Relaxed structures: SbBPAs

In SbBPAs, every B atom was replaced by Al or In. Each began in the structure of SbBPAs, and the atoms and the lattice relaxed within its symmetry.

SbBPAs (R3m), unstable to distortion according to a learned potential, relaxed in r2SCAN+rVV10 (VASP):
{"group": "R3m", "cell": {"a": 3.173, "c": 25.643}, "sites": [["As", "3a", 0, 0, 0.9224], ["B", "3a", 0, 0, 0.0037], ["P", "3a", 0, 0, 0.3615], ["Sb", "3a", 0, 0, 0.4625]]}

SbBPAs (R3m), unstable to distortion according to a learned potential, relaxed in rev-vdW-DF2 (VASP):
{"group": "R3m", "cell": {"a": 3.186, "c": 25.496}, "sites": [["As", "3a", 0, 0, 0.0791], ["B", "3a", 0, 0, 0.9964], ["P", "3a", 0, 0, 0.6386], ["Sb", "3a", 0, 0, 0.5358]]}

SbBPAs (R3m), unstable to distortion according to a learned potential, relaxed in vdW-DF-C09 (SIESTA):
{"group": "R3m", "cell": {"a": 3.192, "c": 25.356}, "sites": [["As", "3a", 0, 0, 0.92], ["B", "3a", 0, 0, 0.0032], ["P", "3a", 0, 0, 0.3618], ["Sb", "3a", 0, 0, 0.4651]]}

SbAlPAs (R3m), unstable to distortion according to a learned potential, relaxed in r2SCAN+rVV10 (VASP):
{"group": "R3m", "cell": {"a": 3.52, "c": 27.295}, "sites": [["Al", "3a", 0, 0, 0.0012], ["As", "3a", 0, 0, 0.912], ["P", "3a", 0, 0, 0.373], ["Sb", "3a", 0, 0, 0.4638]]}

SbAlPAs (R3m), unstable to distortion according to a learned potential, relaxed in rev-vdW-DF2 (VASP):
{"group": "R3m", "cell": {"a": 3.525, "c": 27.203}, "sites": [["Al", "3a", 0, 0, 0.0007], ["As", "3a", 0, 0, 0.9103], ["P", "3a", 0, 0, 0.3734], ["Sb", "3a", 0, 0, 0.4656]]}

SbAlPAs (R3m), unstable to distortion according to a learned potential, relaxed in vdW-DF-C09 (SIESTA):
{"group": "R3m", "cell": {"a": 3.487, "c": 27.219}, "sites": [["Al", "3a", 0, 0, 0.9994], ["As", "3a", 0, 0, 0.909], ["P", "3a", 0, 0, 0.3744], ["Sb", "3a", 0, 0, 0.4672]]}

SbInPAs (R3m), unstable to distortion according to a learned potential, relaxed in rev-vdW-DF2 (VASP) (doubtful: the cells may differ in a second way, such as a distortion that only some of them made, so their differences needn't come from the stated change):
{"group": "R3m", "cell": {"a": 4.105, "c": 24.983}, "sites": [["As", "3a", 0, 0, 0.1128], ["In", "3a", 0, 0, 0.9998], ["P", "3a", 0, 0, 0.6341], ["Sb", "3a", 0, 0, 0.5033]]}

SbInPAs (R3m), unstable to distortion according to a learned potential, relaxed in vdW-DF-C09 (SIESTA) (doubtful: the cells may differ in a second way, such as a distortion that only some of them made, so their differences needn't come from the stated change):
{"group": "R3m", "cell": {"a": 4.099, "c": 24.61}, "sites": [["As", "3a", 0, 0, 0.887], ["In", "3a", 0, 0, 0.0001], ["P", "3a", 0, 0, 0.3677], ["Sb", "3a", 0, 0, 0.4952]]}
